Trigonal NaYIn2Br6 from first principles

This crystal was built from NaYIn2I6 (R3) by replacing I by Br.

r2SCAN: meta-GGA DFT (our DFT code), gave the structure
HSE06: hybrid DFT (VASP), at the r2SCAN geometry
PBEsol: plane-wave DFT (our DFT code), relaxed for itself
SevenNet-0: machine-learned potential, relaxed for itself

Computing times, on virtual CPUs of a shared AMD EPYC server
Method | k-points | One run
r2SCAN (our DFT code) | 4×4×4 | 49 s on 1 CPU
PBEsol (our DFT code) | 4×4×4 | 24 s on 1 CPU
r2SCAN+rVV10 (our DFT code) | 4×4×4 | 22 s on 1 CPU
mTASK (VASP) | 4×4×4 | not given
HSEsol (VASP) | 2×2×2 | not given
HSE06 (VASP) | 2×2×2 | not given
SevenNet-0 | n/a | under 1 s on 1 CPU
One run is the wall time to compute the 10-atom cell from scratch, at fixed geometry with those k-points, plus any analysis of its bands, orbitals and charges, which differs between methods.

The formation energy's elemental references include the Br2 molecule.

The crystal is trigonal (R3). Its primitive cell in extended XYZ format, in Å:
10
Lattice="3.9421 2.276 6.4281 -3.9421 2.276 6.4281 0 -4.552 6.4281" pbc="T T T"
Na 0 0 19.223
Y 0 0 9.666
In 0 0 13.831
In 0 0 4.114
Br -0.624 -2.274 8.189
Br -1.657 1.677 8.189
Br 2.281 0.597 8.189
Br 1.475 -1.653 11.395
Br -2.169 -0.451 11.395
Br 0.694 2.104 11.395

Na has 6 Br at 2.90 to 2.98 Å; Y has 6 Br at 2.78 to 2.81 Å; In has 6 Br at 3.29 to 3.41 Å.

At 0 K, r2SCAN finds no imaginary vibration at the zone centre.

Band gap (eV): r2SCAN gives 3.69, HSE06 gives 4.23, PBEsol gives 3.16
Formation energy (eV/atom): r2SCAN gives −1.634, PBEsol gives −1.434, SevenNet-0 gives −1.471
Volume per atom (Å³): r2SCAN gives 34.61, PBEsol gives 33.53, SevenNet-0 gives 36.20
Mean static permittivity: PBEsol gives 12.4
Bulk modulus (GPa): PBEsol gives 16, SevenNet-0 gives 18
Harmonic-mean electron mass (m_e): r2SCAN gives 1.140, PBEsol gives 1.191

In r2SCAN the valence edge is mainly Br p and In s; the conduction edge is mainly In p and Y d. mTASK in the program VASP disagrees on the harmonic-mean electron mass, giving 1.649 m_e.